Orthorhombic Mn2Fe5Ni from first principles

The starting structure is that of Fe (Im-3m), with 1/8 of the Fe replaced by Ni and 1/4 of the Fe replaced by Mn in one ordered arrangement.

Method
PBEsol: plane-wave DFT (VASP), gave the structure
PET-OMat-S: machine-learned potential, relaxed for itself

Computing times, on virtual CPUs of a shared server
Method | k-points | One run
PBEsol (VASP) | 10×9×9 | 4.2 min on 16 CPUs
PET-OMat-S | n/a | under 1 s on 1 CPU
One run is the wall time to compute the 8-atom cell from scratch, at fixed geometry with those k-points, plus any analysis of its bands, orbitals and charges, which differs between methods.

The density of states is a broadened average over interpolated bands, and can be 20% or more from the value at the Fermi level itself. The formation energy's elemental references include antiferromagnetic fcc Mn. The spins were started parallel, and another order may lie lower.

Properties
Property | PBEsol | PET-OMat-S
Formation energy (eV/atom) | 0.107 | 0.081
Spin moment per atom (μB) | 1.65 | n/a
Volume per atom (Å³) | 10.75 | 11.29
Bulk modulus (GPa) | n/a | 163
Density of states at E_F (states/eV per atom) | 1.61 | n/a

It has no band gap in PBEsol, and the states at the Fermi level are mainly Fe d and Mn d.

Stability
At 0 K, PET-OMat-S finds no imaginary vibration in a supercell of 64 atoms. In PBEsol it is unstable against its elements.

Structure
data_Mn2Fe5Ni
_symmetry_space_group_name_H-M 'Amm2'
_symmetry_Int_Tables_number 38
_cell_length_a 3.907
_cell_length_b 5.626
_cell_length_c 7.824
_cell_angle_alpha 90
_cell_angle_beta 90
_cell_angle_gamma 90
loop_
_atom_site_label
_atom_site_fract_x
_atom_site_fract_y
_atom_site_fract_z
Mn1 0.5 0 0.7467
Mn2 0 0 0.4993
Fe1 0 0.2558 0.2518
Fe2 0.5 0.2508 0.4983
Fe3 0 0 0.0042
Ni1 0.5 0 0.2497